Trigonal La4Mg3Ga from first principles

La4Mg3Ga was built from La4Zn3Ga (R-3m) by replacing Zn by Mg.

Method
We optimised the atoms and lattice with plane-wave r2SCAN, keeping the symmetry. For comparison we relaxed it with the hybrid HSE06, PBEsol and the hybrid HSEsol+SOC.

Computing times, on virtual CPUs of a shared AMD EPYC server
Method | k-points | One run
r2SCAN | 8×8×8 | 93 s on 1 CPU
PBEsol | 8×8×8 | 59 s on 1 CPU
r2SCAN+SOC | 8×8×8 | 1.8 min on 2 CPUs
HSEsol+SOC | 7×7×7 | 3.3 min on 16 CPUs
HSE06 | 7×7×7 | 57 s on 12 CPUs
One run is the wall time to compute the 8-atom cell from scratch, at fixed geometry with those k-points, plus any analysis of its bands, orbitals and charges, which differs between methods.

HSE06 tends to make a metal's bands too wide and its moments too large, so a GGA is often nearer to measurement. HSEsol+SOC tends to make a metal's bands too wide and its moments too large, so a GGA is often nearer to measurement. HSEsol is HSE06's screened hybrid on PBEsol in place of PBE. The density of states is a broadened average over interpolated bands, and can be 20% or more from the value at the Fermi level itself.

Structure
The crystal is trigonal, R-3m (No. 166, hexagonal axes), with a = 5.535 Å, c = 27.202 Å. Its sites are Mg 3a (0, 0, 0), 6c (0, 0, 0.2559); Ga 3b (0, 0, 1/2); La 6c (0, 0, 0.1301), 6c (0, 0, 0.3806).

Properties
Property | Method and value
Formation energy (eV/atom) | r2SCAN gives −0.248, HSE06 gives −0.286, PBEsol gives −0.208
Volume per atom (Å³) | r2SCAN gives 30.07, HSE06 gives 30.10, PBEsol gives 28.47, HSEsol+SOC gives 29.14
Bulk modulus (GPa) | PBEsol gives 41
Density of states at E_F (states/eV per atom) | r2SCAN gives 1.05, HSE06 gives 0.89, PBEsol gives 1.00, HSEsol+SOC gives 0.85
Shear modulus (GPa) | PBEsol gives 23
Debye temperature from elasticity (K) | PBEsol gives 230
Highest phonon at Γ (cm⁻¹) | r2SCAN gives 206, HSE06 gives 204, PBEsol gives 209

It has no band gap in r2SCAN, and the states at the Fermi level are mainly La d. It has none in HSEsol+SOC or HSE06 either.

Stability
At 0 K, r2SCAN finds no imaginary vibration at the zone centre, though the machine-learned potential PET-OMAD-S finds almost no stiffness against one strain.